HfMn2O3 (P-62c)

HfMn2O3 was derived from TiO (P-62m) by replacing Ti by Hf, then replacing 66.7% of the Hf by Mn in an ordered pattern.

Our DFT code relaxed the cell in r2SCAN, with our DFT code's soft PAW datasets, plane waves to 500 eV, Gaussian smearing of 0.1 eV. A copy was also relaxed with the hybrid HSE06 (our DFT code) and PBEsol (our DFT code).

Computing times, on virtual CPUs of a shared AMD EPYC server
Method | k-points | One run
r2SCAN (our DFT code) | 7×7×5 | 1.8 min on 1 CPU
r2SCAN (VASP) | 7×7×5 | not given
PBEsol (our DFT code) | 7×7×5 | 69 s on 1 CPU
r2SCAN+rVV10 (our DFT code) | 7×7×5 | 76 s on 1 CPU
HSE03 (our DFT code) | 7×7×5 | 3.4 min on 12 CPUs
HSE06 (our DFT code) | 7×7×5 | 4.5 min on 12 CPUs
PBEsol+DMFT (w2dynamics) | 8×8×6 | not given
One run is the wall time to compute the 12-atom cell from scratch, at fixed geometry with those k-points, plus any analysis of its bands, orbitals and charges, which differs between methods. DMFT's k-points and times are for primitive cells, which can have fewer atoms, and one run covers its bands and all the iterations of its loop.

r2SCAN tends to overstate a metal's moments. The formation energy's elemental references include antiferromagnetic fcc Mn. HSE06 tends to make a metal's bands too wide and its moments too large, so a GGA is often nearer to measurement. The density of states is a broadened average over interpolated bands, and can be 20% or more from the value at the Fermi level itself. Bulk HfMn2O3 was computed with parallel spins. At its relaxed geometry under PBEsol, the lower of two antiparallel starts ends about 15 meV per magnetic atom higher, and no other order was tried.

The crystal is hexagonal (P-62c). Its primitive cell in fractional coordinates:
a, b, c = 5.217, 5.217, 5.895 Å; α, β, γ = 90°, 90°, 120°
O 0.3967 0 0
O 0.3967 0 0.5
O 0.6033 0.6033 0
O 0.6033 0.6033 0.5
O 0 0.3967 0
O 0 0.3967 0.5
Mn 0 0 0
Mn 0 0 0.5
Mn 0.3333 0.6667 0.25
Mn 0.6667 0.3333 0.75
Hf 0.3333 0.6667 0.75
Hf 0.6667 0.3333 0.25

Method | Formation energy (eV/atom) | Spin moment per atom (μB) | Volume per atom (Å³) | Density of states within 0.4 eV of E_F (states/eV per atom)
r2SCAN | −2.163 | 1.34 | 11.58 | 0.27
HSE06 | −2.039 | 1.34 | 11.71 | 0.22
PBEsol | −1.803 | 1.20 | 10.99 | 0.51

It has no band gap in r2SCAN, and the states at the Fermi level are mainly Mn d and Hf d. It has none in HSE03 or HSE06 either. Dynamical mean-field theory (PBEsol+DMFT in w2dynamics; U = 6.8 eV and J = 0.76 eV on Mn d; a static U of 8 eV on O p) describes the paramagnet at 600 K. Such results depend on U and J, and some true Mott insulators stay metals. The paramagnet is a bad metal, in which d electrons of Mn scatter too strongly to form quasiparticles, so it has no mass enhancement. It has unscreened d moments of up to 4.5 μB.

At 0 K, the machine-learned potential PET-OMat-S finds no imaginary vibration in a supercell of 48 atoms. Its r2SCAN energy of mixing from HfO and MnO in the P-62m structure is −146 meV/atom.